Crystal record: Ca4PSbO (Amm2)

This crystal was built from Ca4PSbO (I4mm; itself made from Ca4Sb2O by substitution) by rearranging the P and Sb atoms into a pattern of space group Amm2.

Method
PBEsol: plane-wave DFT (VASP), gave the structure
HSE06@PBE: hybrid DFT (GPAW), at the PBEsol geometry
MACE-MPA-0: machine-learned potential, relaxed for itself

Computing times, on virtual CPUs of a shared server
Method | k-points | One run
PBEsol (VASP) | 4×4×4 | not given
r2SCAN (VASP) | 4×4×4 | not given
HSE06@PBE (GPAW) | 2×2×2 | 5.7 min on 6 CPUs
MACE-MPA-0 | n/a | under 1 s on 1 CPU
One run is the wall time to compute the 14-atom cell from scratch, at fixed geometry with those k-points, plus any analysis of its bands, orbitals and charges, which differs between methods.

The formation energy's elemental references include orthorhombic P.

Structure
data_Ca4PSbO
_symmetry_space_group_name_H-M 'Amm2'
_symmetry_Int_Tables_number 38
_cell_length_a 6.438
_cell_length_b 6.456
_cell_length_c 15.539
_cell_angle_alpha 90
_cell_angle_beta 90
_cell_angle_gamma 90
loop_
_atom_site_label
_atom_site_fract_x
_atom_site_fract_y
_atom_site_fract_z
O1 0.5 0 0.0004
O2 0 0 0.5051
P1 0 0 0.1329
Sb1 0.5 0 0.6412
Ca1 0 0 0.3198
Ca2 0.5 0 0.838
Ca3 0.5 0 0.1615
Ca4 0 0 0.6754
Ca5 0.2405 0.2452 0.0001
Sb2 0.5 0 0.3588
P2 0 0 0.8665

Stability
At 0 K, MACE-MPA-0 finds it unstable, with imaginary vibration in a supercell of 56 atoms (down to 48i cm⁻¹). In PBEsol another ordering, of space group I4mm, lies 12 meV/atom lower.

Properties
Property | Method and value
Band gap (eV) | PBEsol gives 0.94, HSE06@PBE gives 1.88
Formation energy (eV/atom) | PBEsol gives −1.689, MACE-MPA-0 gives −1.676
Volume per atom (Å³) | PBEsol gives 23.07, MACE-MPA-0 gives 24.25
Bulk modulus (GPa) | MACE-MPA-0 gives 50
Harmonic-mean electron mass (m_e) | PBEsol gives 0.244

In PBEsol the gap is indirect; the valence edge is mainly Sb p and P p; the conduction edge is mainly Ca d.